Relaxed structures: Hf3CN2

Films of Hf3CN2 with (110) faces were cut to different thicknesses. Each has the bulk's composition, and bare surfaces. Indices refer to the conventional cell of the ordered crystal (I4/mmm). On the cubic axes of the simpler crystal in which C and N aren't told apart, (110) is of the type {100}. The in-plane lattice was held at the bulk's, and all atoms relaxed.

Hf3CN2 (I4/mmm), relaxed in PBE:
{"group": "I4/mmm", "cell": {"a": 3.235, "c": 13.812}, "sites": [["C", "2b", 0, 0, 0.5], ["Hf", "2a", 0, 0, 0], ["Hf", "4e", 0, 0, 0.3365], ["N", "4e", 0, 0, 0.1691]]}

The (110) surface of Hf3CN2 (I4/mmm), 4.6 Å film, relaxed in PBE:
12
Lattice="4.5749 0 0 -2.2875 6.9061 0 0 0 15.2875" pbc="T T F"
C 0 0 6.419
N 2.287 2.316 6.529
N 0 4.59 6.529
Hf 2.287 0 6.575
Hf 0 2.268 6.579
Hf 2.287 4.638 6.579
Hf 0 0 8.712
Hf 2.287 2.268 8.708
Hf 0 4.638 8.708
N 0 2.316 8.759
N 2.287 4.59 8.759
C 2.287 0 8.869

The (110) surface of Hf3CN2 (I4/mmm), 4.6 Å film, relaxed in r2SCAN:
12
Lattice="4.5556 0 0 -2.2778 6.8794 0 0 0 15.2875" pbc="T T F"
C 0 0 6.421
Hf 2.278 0 6.578
Hf 0 2.256 6.58
N 2.278 2.31 6.55
N 0 4.569 6.55
Hf 2.278 4.623 6.58
Hf 0 0 8.709
N 0 2.31 8.737
Hf 2.278 2.256 8.708
Hf 0 4.623 8.708
N 2.278 4.569 8.737
C 2.278 0 8.867

The (110) surface of Hf3CN2 (I4/mmm), 6.9 Å film, relaxed in PBE:
18
Lattice="4.5749 0 0 -2.2875 6.9061 0 0 0 17.575" pbc="T T F"
C 0 0 6.402
N 2.287 2.331 6.483
N 0 4.575 6.483
Hf 2.287 0 6.583
Hf 0 2.277 6.634
Hf 2.287 4.629 6.634
Hf 0 0 8.788
C 2.287 0 8.788
Hf 2.287 2.24 8.788
N 0 2.334 8.788
N 2.287 4.572 8.788
Hf 0 4.666 8.788
Hf 0 2.277 10.941
Hf 2.287 4.629 10.941
Hf 2.287 0 10.992
N 2.287 2.331 11.092
N 0 4.575 11.092
C 0 0 11.173

The (110) surface of Hf3CN2 (I4/mmm), 6.9 Å film, relaxed in r2SCAN:
18
Lattice="4.5556 0 0 -2.2778 6.8794 0 0 0 17.575" pbc="T T F"
C 0 0 6.4
N 2.278 2.33 6.504
N 0 4.55 6.504
Hf 2.278 0 6.591
Hf 0 2.265 6.643
Hf 2.278 4.615 6.643
Hf 0 0 8.788
C 2.278 0 8.788
Hf 2.278 2.223 8.788
N 0 2.332 8.788
N 2.278 4.547 8.788
Hf 0 4.656 8.788
Hf 0 2.265 10.932
Hf 2.278 4.615 10.932
Hf 2.278 0 10.984
N 2.278 2.33 11.071
N 0 4.55 11.071
C 0 0 11.175

The (110) surface of Hf3CN2 (I4/mmm), 9.2 Å film, relaxed in PBE:
24
Lattice="4.5749 0 0 -2.2875 6.9061 0 0 0 19.8625" pbc="T T F"
C 0 0 6.399
N 2.287 2.334 6.521
N 0 4.572 6.521
Hf 2.287 0 6.579
Hf 0 2.279 6.626
Hf 2.287 4.627 6.626
C 2.287 0 8.731
N 0 2.336 8.724
N 2.287 4.57 8.724
Hf 0 0 8.829
Hf 2.287 2.241 8.848
Hf 0 4.665 8.848
Hf 2.287 0 11.034
Hf 0 2.241 11.015
Hf 2.287 4.665 11.015
C 0 0 11.132
N 2.287 2.336 11.139
N 0 4.57 11.139
Hf 2.287 2.279 13.237
Hf 0 4.627 13.237
Hf 0 0 13.283
N 0 2.334 13.341
N 2.287 4.572 13.341
C 2.287 0 13.464

The (110) surface of Hf3CN2 (I4/mmm), 9.2 Å film, relaxed in r2SCAN:
24
Lattice="4.5556 0 0 -2.2778 6.8794 0 0 0 19.8625" pbc="T T F"
C 0 0 6.408
N 2.278 2.331 6.547
N 0 4.548 6.547
Hf 2.278 0 6.589
Hf 0 2.27 6.639
Hf 2.278 4.609 6.639
C 2.278 0 8.723
N 0 2.334 8.722
N 2.278 4.546 8.722
Hf 0 0 8.839
Hf 2.278 2.226 8.855
Hf 0 4.654 8.855
Hf 2.278 0 11.024
Hf 0 2.226 11.007
Hf 2.278 4.654 11.007
C 0 0 11.14
N 2.278 2.334 11.14
N 0 4.546 11.14
Hf 2.278 2.27 13.224
Hf 0 4.609 13.224
Hf 0 0 13.274
N 0 2.331 13.315
N 2.278 4.548 13.315
C 2.278 0 13.454

The (110) surface of Hf3CN2 (I4/mmm), 11.4 Å film, relaxed in PBE:
30
Lattice="4.5749 0 0 -2.2875 6.9061 0 0 0 22.15" pbc="T T F"
C 0 0 6.41
N 2.287 2.333 6.508
N 0 4.574 6.508
Hf 2.287 0 6.57
Hf 0 2.292 6.627
Hf 2.287 4.614 6.627
C 2.287 0 8.748
Hf 0 0 8.814
N 0 2.331 8.777
Hf 2.287 2.253 8.818
N 2.287 4.575 8.777
Hf 0 4.654 8.818
C 0 0 11.075
Hf 2.287 0 11.075
Hf 0 2.258 11.075
N 2.287 2.341 11.075
N 0 4.565 11.075
Hf 2.287 4.648 11.075
Hf 0 0 13.336
Hf 2.287 2.253 13.332
Hf 0 4.654 13.332
C 2.287 0 13.402
N 0 2.331 13.373
N 2.287 4.575 13.373
Hf 0 2.292 15.523
Hf 2.287 4.614 15.523
Hf 2.287 0 15.58
N 2.287 2.333 15.642
N 0 4.574 15.642
C 0 0 15.74

The (110) surface of Hf3CN2 (I4/mmm), 11.4 Å film, relaxed in r2SCAN:
30
Lattice="4.5556 0 0 -2.2778 6.8794 0 0 0 22.15" pbc="T T F"
C 0 0 6.423
N 2.278 2.33 6.542
N 0 4.549 6.542
Hf 2.278 0 6.587
Hf 0 2.281 6.647
Hf 2.278 4.598 6.647
Hf 0 0 8.826
C 2.278 0 8.753
Hf 2.278 2.236 8.831
N 0 2.329 8.785
Hf 0 4.643 8.831
N 2.278 4.551 8.785
C 0 0 11.075
Hf 2.278 0 11.075
Hf 0 2.243 11.075
N 2.278 2.342 11.075
N 0 4.537 11.075
Hf 2.278 4.637 11.075
Hf 0 0 13.324
Hf 2.278 2.236 13.319
Hf 0 4.643 13.319
C 2.278 0 13.397
N 0 2.329 13.365
N 2.278 4.551 13.365
Hf 0 2.281 15.503
Hf 2.278 4.598 15.503
Hf 2.278 0 15.563
N 2.278 2.33 15.608
N 0 4.549 15.608
C 0 0 15.727
